Y6Si3Te2S (C2/m)

Y6Si3Te2S was modelled from Y2SiSe (P4/mmm) by replacing Se by Te, then replacing 33.3% of the Te by S in an ordered pattern.

Structure relaxed by r2SCAN in our DFT code. Relaxed separately: the hybrid HSE06 (our DFT code) and PBEsol (our DFT code).

Computing times, on virtual CPUs of a shared AMD EPYC server
Method | k-points | One run
r2SCAN (our DFT code) | 6×6×4 | 91 s on 1 CPU
PBEsol (our DFT code) | 6×6×4 | 44 s on 1 CPU
rSCAN (VASP) | 6×6×4 | not given
TM (VASP) | 6×6×4 | not given
HSE06 (our DFT code) | 6×6×4 | 62 s on 8 CPUs
HSE12 (our DFT code) | 6×6×4 | 66 s on 8 CPUs
One run is the wall time to compute the 12-atom cell from scratch, at fixed geometry with those k-points, plus any analysis of its bands, orbitals and charges, which differs between methods.

The formation energy's elemental references include the S8 molecule. HSE06 tends to make a metal's bands too wide and its moments too large, so a GGA is often nearer to measurement. The density of states is a broadened average over interpolated bands, and can be 20% or more from the value at the Fermi level itself.

The crystal is monoclinic (C2/m). Its primitive cell in fractional coordinates:
a, b, c = 5.942, 7.218, 8.349 Å; α, β, γ = 73.47°, 90°, 114.3°
Si 0.8333 0.6667 0.8333
Si 0.1671 0.3342 0.1692
Si 0.4995 0.9991 0.4974
S 0.8333 0.6667 0.3333
Te 0.1602 0.3203 0.6706
Te 0.5065 0.013 0.996
Y 0.9912 0.9824 0.0184
Y 0.3333 0.6667 0.3333
Y 0.6755 0.3509 0.6482
Y 0.6737 0.3475 0.1743
Y 0.9929 0.9858 0.4924
Y 0.3333 0.6667 0.8333

At 0 K, r2SCAN finds no imaginary vibration at the zone centre. Its r2SCAN energy of mixing from Y2SiTe and Y2SiS in the P4/mmm structure is +5 meV/atom.

Property | Method and value
Formation energy (eV/atom) | r2SCAN gives −1.344, HSE06 gives −1.325, PBEsol gives −1.211
Volume per atom (Å³) | r2SCAN gives 25.83, HSE06 gives 25.58, PBEsol gives 24.71
Bulk modulus (GPa) | PBEsol gives 75
Density of states within 0.4 eV of E_F (states/eV per atom) | r2SCAN gives 0.26, HSE06 gives 0.20, PBEsol gives 0.31
Shear modulus (GPa) | PBEsol gives 41

It has no band gap in r2SCAN, and the states at the Fermi level are mainly Y d and Si p. It has none in HSE06 or HSE12 either.